Relaxed structures: Ni3Cu3Sn2

Biaxial strain was applied to Ni3Cu3Sn2 in the (001) plane. Positive strain is tensile. Indices refer to the conventional cell of the ordered crystal (Pm). The atoms and the rest of the lattice relaxed, so that the only stress is the imposed one.

Ni3Cu3Sn2 (Pm), relaxed in PBE (GPAW):
{"group": "Pm", "cell": {"a": 4.678, "b": 4.317, "c": 5.418, "beta": 90.06}, "sites": [["Cu", "1a", 0.8452, 0, 0.7444], ["Cu", "1b", 0.1514, 0.5, 0.2578], ["Cu", "1b", 0.697, 0.5, 0.9957], ["Ni", "1a", 0.3195, 0, 0.4984], ["Ni", "1a", 0.8283, 0, 0.2499], ["Ni", "1b", 0.1709, 0.5, 0.7513], ["Sn", "1a", 0.3293, 0, 0.0028], ["Sn", "1b", 0.6583, 0.5, 0.4997]]}

Ni3Cu3Sn2 (Pm), relaxed in LDA (CP2K):
{"group": "Pm", "cell": {"a": 4.562, "b": 4.198, "c": 5.295, "beta": 90.04}, "sites": [["Cu", "1a", 0.8447, 0, 0.7459], ["Cu", "1b", 0.1526, 0.5, 0.2568], ["Cu", "1b", 0.6997, 0.5, 0.996], ["Ni", "1a", 0.3144, 0, 0.4984], ["Ni", "1a", 0.8296, 0, 0.2519], ["Ni", "1b", 0.1703, 0.5, 0.7487], ["Sn", "1a", 0.3304, 0, 0.0024], ["Sn", "1b", 0.6583, 0.5, 0.4999]]}

Ni3Cu3Sn2 (Pm), -3% biaxial strain in the (001) plane, relaxed in PBE (GPAW):
{"group": "Pm", "cell": {"a": 4.537, "b": 4.187, "c": 5.644, "beta": 90.16}, "sites": [["Cu", "1a", 0.8359, 0, 0.747], ["Cu", "1b", 0.161, 0.5, 0.2578], ["Cu", "1b", 0.7028, 0.5, 0.9958], ["Ni", "1a", 0.3107, 0, 0.4982], ["Ni", "1a", 0.8216, 0, 0.2497], ["Ni", "1b", 0.1784, 0.5, 0.7485], ["Sn", "1a", 0.3213, 0, 0.0029], ["Sn", "1b", 0.6682, 0.5, 0.5001]]}

Ni3Cu3Sn2 (Pm), -3% biaxial strain in the (001) plane, relaxed in LDA (CP2K):
{"group": "Pm", "cell": {"a": 4.423, "b": 4.073, "c": 5.525, "beta": 90.14}, "sites": [["Cu", "1a", 0.835, 0, 0.748], ["Cu", "1b", 0.1625, 0.5, 0.2574], ["Cu", "1b", 0.7055, 0.5, 0.9963], ["Ni", "1a", 0.3059, 0, 0.4984], ["Ni", "1a", 0.8224, 0, 0.251], ["Ni", "1b", 0.1782, 0.5, 0.7462], ["Sn", "1a", 0.322, 0, 0.0025], ["Sn", "1b", 0.6684, 0.5, 0.5002]]}

Ni3Cu3Sn2 (Pm), -1.5% biaxial strain in the (001) plane, relaxed in PBE (GPAW):
{"group": "Pm", "cell": {"a": 4.608, "b": 4.252, "c": 5.516, "beta": 90.12}, "sites": [["Cu", "1a", 0.8412, 0, 0.7457], ["Cu", "1b", 0.1556, 0.5, 0.2576], ["Cu", "1b", 0.699, 0.5, 0.9957], ["Ni", "1a", 0.316, 0, 0.4983], ["Ni", "1a", 0.8256, 0, 0.25], ["Ni", "1b", 0.1741, 0.5, 0.7499], ["Sn", "1a", 0.326, 0, 0.003], ["Sn", "1b", 0.6626, 0.5, 0.4998]]}

Ni3Cu3Sn2 (Pm), -1.5% biaxial strain in the (001) plane, relaxed in LDA (CP2K):
{"group": "Pm", "cell": {"a": 4.492, "b": 4.136, "c": 5.396, "beta": 90.09}, "sites": [["Cu", "1a", 0.8405, 0, 0.7467], ["Cu", "1b", 0.157, 0.5, 0.2569], ["Cu", "1b", 0.7016, 0.5, 0.9962], ["Ni", "1a", 0.311, 0, 0.4984], ["Ni", "1a", 0.8265, 0, 0.2517], ["Ni", "1b", 0.1737, 0.5, 0.7476], ["Sn", "1a", 0.3269, 0, 0.0026], ["Sn", "1b", 0.6628, 0.5, 0.5]]}

Ni3Cu3Sn2 (Pm), +1.5% biaxial strain in the (001) plane, relaxed in PBE (GPAW):
{"group": "Pm", "cell": {"a": 4.748, "b": 4.381, "c": 5.337, "beta": 90.01}, "sites": [["Cu", "1a", 0.8484, 0, 0.2567], ["Cu", "1b", 0.148, 0.5, 0.7416], ["Cu", "1b", 0.6968, 0.5, 0.0044], ["Ni", "1a", 0.3221, 0, 0.5014], ["Ni", "1a", 0.8302, 0, 0.7505], ["Ni", "1b", 0.1686, 0.5, 0.2475], ["Sn", "1a", 0.3315, 0, 0.9974], ["Sn", "1b", 0.6545, 0.5, 0.5005]]}

Ni3Cu3Sn2 (Pm), +1.5% biaxial strain in the (001) plane, relaxed in LDA (CP2K):
{"group": "Pm", "cell": {"a": 4.628, "b": 4.262, "c": 5.212, "beta": 90.04}, "sites": [["Cu", "1a", 0.8477, 0, 0.2547], ["Cu", "1b", 0.1495, 0.5, 0.7432], ["Cu", "1b", 0.6994, 0.5, 0.0039], ["Ni", "1a", 0.3162, 0, 0.5016], ["Ni", "1a", 0.8318, 0, 0.7481], ["Ni", "1b", 0.1678, 0.5, 0.2503], ["Sn", "1a", 0.3329, 0, 0.9978], ["Sn", "1b", 0.6547, 0.5, 0.5002]]}

Ni3Cu3Sn2 (Pm), +3% biaxial strain in the (001) plane, relaxed in PBE (GPAW):
{"group": "Pm", "cell": {"a": 4.818, "b": 4.446, "c": 5.27, "beta": 90.11}, "sites": [["Cu", "1a", 0.8509, 0, 0.2579], ["Cu", "1b", 0.1451, 0.5, 0.7407], ["Cu", "1b", 0.6986, 0.5, 0.0045], ["Ni", "1a", 0.3235, 0, 0.5012], ["Ni", "1a", 0.8311, 0, 0.7512], ["Ni", "1b", 0.167, 0.5, 0.2463], ["Sn", "1a", 0.3327, 0, 0.9974], ["Sn", "1b", 0.651, 0.5, 0.5008]]}

Ni3Cu3Sn2 (Pm), +3% biaxial strain in the (001) plane, relaxed in LDA (CP2K):
{"group": "Pm", "cell": {"a": 4.697, "b": 4.325, "c": 5.143, "beta": 90.13}, "sites": [["Cu", "1a", 0.8502, 0, 0.2553], ["Cu", "1b", 0.1468, 0.5, 0.7426], ["Cu", "1b", 0.7014, 0.5, 0.004], ["Ni", "1a", 0.3166, 0, 0.5015], ["Ni", "1a", 0.8331, 0, 0.7484], ["Ni", "1b", 0.166, 0.5, 0.2498], ["Sn", "1a", 0.3346, 0, 0.998], ["Sn", "1b", 0.6513, 0.5, 0.5004]]}

Ni3Cu3Sn2 (Pm), +3% biaxial strain in the (001) plane, other dimensions held, relaxed in PBE (GPAW):
{"group": "Pm", "cell": {"a": 4.818, "b": 4.446, "c": 5.418, "beta": 90.06}, "sites": [["Cu", "1a", 0.8506, 0, 0.7417], ["Cu", "1b", 0.1449, 0.5, 0.2605], ["Cu", "1b", 0.7008, 0.5, 0.9943], ["Ni", "1a", 0.3219, 0, 0.4982], ["Ni", "1a", 0.828, 0, 0.2495], ["Ni", "1b", 0.1706, 0.5, 0.7531], ["Sn", "1a", 0.3302, 0, 0.0034], ["Sn", "1b", 0.6529, 0.5, 0.4992]]}

Ni3Cu3Sn2 (Pm), +3% biaxial strain in the (001) plane, other dimensions held, relaxed in LDA (CP2K):
{"group": "Pm", "cell": {"a": 4.697, "b": 4.325, "c": 5.296, "beta": 90.04}, "sites": [["Cu", "1a", 0.8498, 0, 0.7442], ["Cu", "1b", 0.1467, 0.5, 0.2589], ["Cu", "1b", 0.7042, 0.5, 0.9949], ["Ni", "1a", 0.3146, 0, 0.4979], ["Ni", "1a", 0.8304, 0, 0.2524], ["Ni", "1b", 0.1692, 0.5, 0.7494], ["Sn", "1a", 0.3321, 0, 0.0028], ["Sn", "1b", 0.6531, 0.5, 0.4996]]}
